Relaxed structures: CrPt3

In CrPt3, one Pt atom in 24 was replaced by Zr or Hf. All runs used one cell of 32 atoms, in which the atoms and the lattice relaxed.

Zr substituting for Pt in CrPt3 (Pm-3m), 1 in 24, spin-polarized, relaxed in r2SCAN:
{"group": "P4/mmm", "cell": {"a": 7.851, "c": 7.796}, "sites": [["Cr", "4j", 0.2598, 0.2598, 0], ["Cr", "4k", 0.2486, 0.2486, 0.5], ["Pt", "1b", 0, 0, 0.5], ["Pt", "1c", 0.5, 0.5, 0], ["Pt", "1d", 0.5, 0.5, 0.5], ["Pt", "2e", 0, 0.5, 0.5], ["Pt", "2f", 0, 0.5, 0], ["Pt", "8s", 0, 0.2502, 0.2449], ["Pt", "8t", 0.2491, 0.5, 0.2522], ["Zr", "1a", 0, 0, 0]]}

Zr substituting for Pt in CrPt3 (Pm-3m), 1 in 24, spin-polarized, relaxed in PBEsol:
{"group": "P4/mmm", "cell": {"a": 7.774, "c": 7.734}, "sites": [["Cr", "4j", 0.2594, 0.2594, 0], ["Cr", "4k", 0.2488, 0.2488, 0.5], ["Pt", "1b", 0, 0, 0.5], ["Pt", "1c", 0.5, 0.5, 0], ["Pt", "1d", 0.5, 0.5, 0.5], ["Pt", "2e", 0, 0.5, 0.5], ["Pt", "2f", 0, 0.5, 0], ["Pt", "8s", 0, 0.2506, 0.2461], ["Pt", "8t", 0.2493, 0.5, 0.252], ["Zr", "1a", 0, 0, 0]]}

Zr substituting for Pt in CrPt3 (Pm-3m), 1 in 24, spin-polarized, relaxed in HSE06:
{"group": "P4/mmm", "cell": {"a": 7.862, "c": 7.826}, "sites": [["Cr", "4j", 0.2597, 0.2597, 0], ["Cr", "4k", 0.2482, 0.2482, 0.5], ["Pt", "1b", 0, 0, 0.5], ["Pt", "1c", 0.5, 0.5, 0], ["Pt", "1d", 0.5, 0.5, 0.5], ["Pt", "2e", 0, 0.5, 0.5], ["Pt", "2f", 0, 0.5, 0], ["Pt", "8s", 0, 0.2489, 0.2447], ["Pt", "8t", 0.2486, 0.5, 0.2525], ["Zr", "1a", 0, 0, 0]]}

Zr substituting for Pt in CrPt3 (Pm-3m), 1 in 24, spin-polarized, relaxed in HISS:
{"group": "P4/mmm", "cell": {"a": 7.883, "c": 7.804}, "sites": [["Cr", "4j", 0.2601, 0.2601, 0], ["Cr", "4k", 0.2488, 0.2488, 0.5], ["Pt", "1b", 0, 0, 0.5], ["Pt", "1c", 0.5, 0.5, 0], ["Pt", "1d", 0.5, 0.5, 0.5], ["Pt", "2e", 0, 0.5, 0.5], ["Pt", "2f", 0, 0.5, 0], ["Pt", "8s", 0, 0.2493, 0.2432], ["Pt", "8t", 0.2485, 0.5, 0.252], ["Zr", "1a", 0, 0, 0]]}

Hf substituting for Pt in CrPt3 (Pm-3m), 1 in 24, spin-polarized, relaxed in r2SCAN:
{"group": "P4/mmm", "cell": {"a": 7.849, "c": 7.783}, "sites": [["Cr", "4j", 0.2596, 0.2596, 0], ["Cr", "4k", 0.2485, 0.2485, 0.5], ["Hf", "1a", 0, 0, 0], ["Pt", "1b", 0, 0, 0.5], ["Pt", "1c", 0.5, 0.5, 0], ["Pt", "1d", 0.5, 0.5, 0.5], ["Pt", "2e", 0, 0.5, 0.5], ["Pt", "2f", 0, 0.5, 0], ["Pt", "8s", 0, 0.2498, 0.2438], ["Pt", "8t", 0.249, 0.5, 0.2521]]}

Hf substituting for Pt in CrPt3 (Pm-3m), 1 in 24, spin-polarized, relaxed in PBEsol:
{"group": "P4/mmm", "cell": {"a": 7.774, "c": 7.725}, "sites": [["Cr", "4j", 0.2592, 0.2592, 0], ["Cr", "4k", 0.2487, 0.2487, 0.5], ["Hf", "1a", 0, 0, 0], ["Pt", "1b", 0, 0, 0.5], ["Pt", "1c", 0.5, 0.5, 0], ["Pt", "1d", 0.5, 0.5, 0.5], ["Pt", "2e", 0, 0.5, 0.5], ["Pt", "2f", 0, 0.5, 0], ["Pt", "8s", 0, 0.2502, 0.2452], ["Pt", "8t", 0.2492, 0.5, 0.252]]}

Hf substituting for Pt in CrPt3 (Pm-3m), 1 in 24, spin-polarized, relaxed in HSE06:
{"group": "P4/mmm", "cell": {"a": 7.861, "c": 7.83}, "sites": [["Cr", "4j", 0.2595, 0.2595, 0], ["Cr", "4k", 0.249, 0.249, 0.5], ["Hf", "1a", 0, 0, 0], ["Pt", "1b", 0, 0, 0.5], ["Pt", "1c", 0.5, 0.5, 0], ["Pt", "1d", 0.5, 0.5, 0.5], ["Pt", "2e", 0, 0.5, 0.5], ["Pt", "2f", 0, 0.5, 0], ["Pt", "8s", 0, 0.2485, 0.2429], ["Pt", "8t", 0.2482, 0.5, 0.2509]]}

Hf substituting for Pt in CrPt3 (Pm-3m), 1 in 24, spin-polarized, relaxed in HISS (doubtful):
{"group": "P4/mmm", "cell": {"a": 7.883, "c": 7.793}, "sites": [["Cr", "4j", 0.2598, 0.2598, 0], ["Cr", "4k", 0.2486, 0.2486, 0.5], ["Hf", "1a", 0, 0, 0], ["Pt", "1b", 0, 0, 0.5], ["Pt", "1c", 0.5, 0.5, 0], ["Pt", "1d", 0.5, 0.5, 0.5], ["Pt", "2e", 0, 0.5, 0.5], ["Pt", "2f", 0, 0.5, 0], ["Pt", "8s", 0, 0.249, 0.2426], ["Pt", "8t", 0.2485, 0.5, 0.252]]}
